Monoclinic ReSn3S6Se2 from first principles

This crystal was modelled from WSn3S6Se2 (Pm; itself made from SnS2 by substitution) by replacing W by Re.

The geometry is from rev-vdW-DF2 (VASP, 450 eV cutoff) under symmetry constraints. Single-point runs followed with the hybrid HSE06 (VASP), r2SCAN+rVV10 (VASP) and MGGAC (VASP).

Computing times, on virtual CPUs of a shared Intel Xeon server
Method | k-points | One run
rev-vdW-DF2 (VASP) | 5×9×3 | 4.2 min on 12 CPUs
r2SCAN+rVV10 (VASP) | 5×9×3 | 11 min on 8 CPUs
MGGAC (VASP) | 5×9×3 | 5.5 min on 8 CPUs
HSE06 (VASP) | 3×5×2 | 35 min on 16 CPUs
One run is the wall time to compute the 12-atom cell from scratch, at fixed geometry with those k-points, plus any analysis of its bands, orbitals and charges, which differs between methods.

A machine-learned potential finds that this structure, once disturbed, distorts and gains at least 24 meV per atom. The formation energy's elemental references include the S8 molecule. MGGAC is a meta-GGA whose exchange comes from a model hole and depends on the kinetic energy density alone. The density of states is a broadened average over interpolated bands, and can be 20% or more from the value at the Fermi level itself. The spins were started parallel, and another order may lie lower.

The crystal is monoclinic (Pm). Its primitive cell in POSCAR format:
ReSn3S6Se2
1.0
6.5197 0 0.0288
0 3.66 0
0.0544 0 11.514
S Se Sn Re
6 2 3 1
Direct
0.6836 0 0.2519
0.8341 0.5 0.7557
0.994 0 0.0127
0.1371 0.5 0.2481
0.4947 0.5 0.0122
0.5442 0.5 0.4871
0.9708 0 0.4924
0.3337 0 0.7408
0.6656 0 0.8831
0.34 0 0.3826
0.162 0.5 0.8835
0.8401 0.5 0.3498

Property | Method and value
Formation energy (eV/atom) | rev-vdW-DF2 gives −0.400
Spin moment per atom (μB) | rev-vdW-DF2 gives 0.07, HSE06 gives 0.13, r2SCAN+rVV10 gives 0.11, MGGAC gives 0.15
Volume per atom (Å³) | rev-vdW-DF2 gives 22.90
Density of states within 0.4 eV of E_F (states/eV per atom) | rev-vdW-DF2 gives 0.32, r2SCAN+rVV10 gives 0.22, MGGAC gives 0.19

It has no band gap in rev-vdW-DF2, and the states at the Fermi level are mainly Re d and S p.